Orthorhombic Nb3Fe3Ni3InGa2 from first principles

Nb3Fe3Ni3InGa2 was built from NbFeCoGa (F-43m) by replacing Co by Ni, then replacing 33.3% of the Ga by In in an ordered pattern.

Method
r2SCAN: meta-GGA DFT (our DFT code), gave the structure
HSE06: hybrid DFT (our DFT code), relaxed for itself
PBEsol: plane-wave DFT (our DFT code), relaxed for itself

Computing times, on virtual CPUs of a shared AMD EPYC server
Method | k-points | One run
r2SCAN (our DFT code) | 7×7×7 | 3.6 min on 2 CPUs
PBEsol (our DFT code) | 7×7×7 | 3.8 min on 1 CPU
MS-B86bl (VASP) | 7×7×7 | not given
r2SCAN+rVV10 (our DFT code) | 7×7×7 | 2.7 min on 2 CPUs
HSE06 (our DFT code) | 7×7×7 | 2.9 min on 16 CPUs
PBEsol+DMFT (w2dynamics) | 8×8×8 | not given
One run is the wall time to compute the 12-atom cell from scratch, at fixed geometry with those k-points, plus any analysis of its bands, orbitals and charges, which differs between methods. DMFT's k-points and times are for primitive cells, which can have fewer atoms, and one run covers its bands and all the iterations of its loop.

r2SCAN tends to overstate a metal's moments. HSE06 tends to make a metal's bands too wide and its moments too large, so a GGA is often nearer to measurement. Bulk Nb3Fe3Ni3InGa2 was computed with parallel spins. At its relaxed geometry under PBEsol, one antiparallel start ends within 15 meV per magnetic atom, so the true order is left open. That test may not hold for r2SCAN, which finds much larger moments.

Properties
Property | r2SCAN | HSE06 | PBEsol
Formation energy (eV/atom) | −0.170 | −0.148 | −0.203
Spin moment per atom (μB) | 0.50 | 0.56 | 0.40
Volume per atom (Å³) | 13.71 | 13.93 | 13.36
Bulk modulus (GPa) | n/a | n/a | 194

It has no band gap in r2SCAN, and the states at the Fermi level are mainly Nb d, Fe d and Ni d. It has none in HSE06 either. Dynamical mean-field theory (PBEsol+DMFT in w2dynamics; U = 6.6 eV and J = 0.82 eV on Fe d; U = 3 eV and J = 0.48 eV on Nb d; U = 8.5 eV and J = 0.93 eV on Ni d) describes the paramagnet at 600 K. Such results depend on U and J. The paramagnet is a metal whose quasiparticles are damped, so its mass enhancement is rough. It has a mass enhancement of 2.4 and unscreened d moments of up to 1.1 μB.

Stability
At 0 K, r2SCAN finds no imaginary vibration at the zone centre. Its r2SCAN energy of mixing from NbFeNiGa and NbFeNiIn in the F-43m structure is +9 meV/atom.

Structure
The crystal is orthorhombic (Imm2). Its primitive cell in POSCAR format:
Nb3Fe3Ni3InGa2
1.0
0 3.0117 3.0117
6.0462 0 0
-3.0231 3.0126 -6.0243
Fe Ni In Ga Nb
3 3 1 2 3
Direct
0.5 0.7642 0
0.8285 0.0718 0.657
0.1715 0.4148 0.343
0.5 0.2358 0
0.8293 0.5858 0.6585
0.1707 0.9273 0.3415
0 0.4997 0
0.3325 0.8326 0.665
0.6675 0.1676 0.335
0 0 0
0.3325 0.3327 0.6649
0.6675 0.6678 0.3351